Relaxed structures: Ga4NP2As

In Ga4NP2As, every Ga atom was replaced by Al or In. Each began in the structure of Ga4NP2As, and the atoms and the lattice relaxed within its symmetry.

Ga4NP2As (P-4m2), relaxed in r2SCAN (our DFT code):
{"group": "P-4m2", "cell": {"a": 3.743, "c": 10.419}, "sites": [["As", "1c", 0.5, 0.5, 0.5], ["Ga", "2g", 0, 0.5, 0.3567], ["Ga", "2g", 0, 0.5, 0.909], ["N", "1b", 0.5, 0.5, 0], ["P", "2e", 0, 0, 0.2242]]}

Ga4NP2As (P-4m2), relaxed in PBEsol (our DFT code):
{"group": "P-4m2", "cell": {"a": 3.737, "c": 10.395}, "sites": [["As", "1c", 0.5, 0.5, 0.5], ["Ga", "2g", 0, 0.5, 0.3563], ["Ga", "2g", 0, 0.5, 0.9096], ["N", "1b", 0.5, 0.5, 0], ["P", "2e", 0, 0, 0.2238]]}

Ga4NP2As (P-4m2), relaxed in AM05 (VASP):
{"group": "P-4m2", "cell": {"a": 3.739, "c": 10.406}, "sites": [["As", "1c", 0.5, 0.5, 0.5], ["Ga", "2g", 0, 0.5, 0.3562], ["Ga", "2g", 0, 0.5, 0.9094], ["N", "1b", 0.5, 0.5, 0], ["P", "2e", 0, 0, 0.2239]]}

Ga4NP2As (P-4m2), relaxed in LDA (CP2K):
{"group": "P-4m2", "cell": {"a": 3.714, "c": 10.341}, "sites": [["As", "1c", 0.5, 0.5, 0.5], ["Ga", "2g", 0, 0.5, 0.3565], ["Ga", "2g", 0, 0.5, 0.9089], ["N", "1b", 0.5, 0.5, 0], ["P", "2e", 0, 0, 0.2242]]}

Al4NP2As (P-4m2), relaxed in PBEsol (our DFT code):
{"group": "P-4m2", "cell": {"a": 3.741, "c": 10.177}, "sites": [["Al", "2g", 0, 0.5, 0.3518], ["Al", "2g", 0, 0.5, 0.9231], ["As", "1c", 0.5, 0.5, 0.5], ["N", "1b", 0.5, 0.5, 0], ["P", "2e", 0, 0, 0.2146]]}

Al4NP2As (P-4m2), relaxed in AM05 (VASP):
{"group": "P-4m2", "cell": {"a": 3.746, "c": 10.164}, "sites": [["Al", "2g", 0, 0.5, 0.3514], ["Al", "2g", 0, 0.5, 0.924], ["As", "1c", 0.5, 0.5, 0.5], ["N", "1b", 0.5, 0.5, 0], ["P", "2e", 0, 0, 0.214]]}

In4NP2As (P-4m2), relaxed in PBEsol (our DFT code):
{"group": "P-4m2", "cell": {"a": 4.051, "c": 11.278}, "sites": [["As", "1c", 0.5, 0.5, 0.5], ["In", "2g", 0, 0.5, 0.3567], ["In", "2g", 0, 0.5, 0.9097], ["N", "1b", 0.5, 0.5, 0], ["P", "2e", 0, 0, 0.2238]]}

In4NP2As (P-4m2), relaxed in AM05 (VASP):
{"group": "P-4m2", "cell": {"a": 4.056, "c": 11.304}, "sites": [["As", "1c", 0.5, 0.5, 0.5], ["In", "2g", 0, 0.5, 0.3567], ["In", "2g", 0, 0.5, 0.9092], ["N", "1b", 0.5, 0.5, 0], ["P", "2e", 0, 0, 0.2241]]}

In4NP2As (P-4m2), relaxed in LDA (CP2K):
{"group": "P-4m2", "cell": {"a": 4.024, "c": 11.223}, "sites": [["As", "1c", 0.5, 0.5, 0.5], ["In", "2g", 0, 0.5, 0.3569], ["In", "2g", 0, 0.5, 0.9091], ["N", "1b", 0.5, 0.5, 0], ["P", "2e", 0, 0, 0.2243]]}

Al4NP2As (P-4m2), held on the lattice of Ga4NP2As, relaxed in r2SCAN (our DFT code):
{"group": "P-4m2", "cell": {"a": 3.743, "c": 10.419}, "sites": [["Al", "2g", 0, 0.5, 0.3537], ["Al", "2g", 0, 0.5, 0.9186], ["As", "1c", 0.5, 0.5, 0.5], ["N", "1b", 0.5, 0.5, 0], ["P", "2e", 0, 0, 0.2176]]}

Al4NP2As (P-4m2), held on the lattice of Ga4NP2As, relaxed in PBEsol (our DFT code):
{"group": "P-4m2", "cell": {"a": 3.737, "c": 10.396}, "sites": [["Al", "2g", 0, 0.5, 0.3528], ["Al", "2g", 0, 0.5, 0.9206], ["As", "1c", 0.5, 0.5, 0.5], ["N", "1b", 0.5, 0.5, 0], ["P", "2e", 0, 0, 0.2162]]}

Al4NP2As (P-4m2), held on the lattice of Ga4NP2As, relaxed in AM05 (VASP):
{"group": "P-4m2", "cell": {"a": 3.739, "c": 10.406}, "sites": [["Al", "2g", 0, 0.5, 0.3525], ["Al", "2g", 0, 0.5, 0.9211], ["As", "1c", 0.5, 0.5, 0.5], ["N", "1b", 0.5, 0.5, 0], ["P", "2e", 0, 0, 0.2159]]}
